Relaxed structures: WSSe

In a sheet of WSSe, every W atom was replaced by Nb, Mo, Sn or Re. Each began in the structure of WSSe, and the atoms and the in-plane lattice relaxed within its symmetry.

A sheet of SnSSe, unstable to distortion according to a learned potential, relaxed in PBE:
3
Lattice="3.7066 0 0 -1.8533 3.21 0 0 0 16.3006" pbc="T T F"
S 1.853 1.07 6.479
Sn 0 0 8.067
Se 1.853 1.07 9.817

A sheet of ReSSe, held on the lattice of WSSe, spin-polarized, relaxed in PBE:
3
Lattice="3.2527 0 0 -1.6263 2.8169 0 0 0 16.2554" pbc="T T F"
S 1.626 0.939 6.54
Re 0 0 7.993
Se 1.626 0.939 9.759
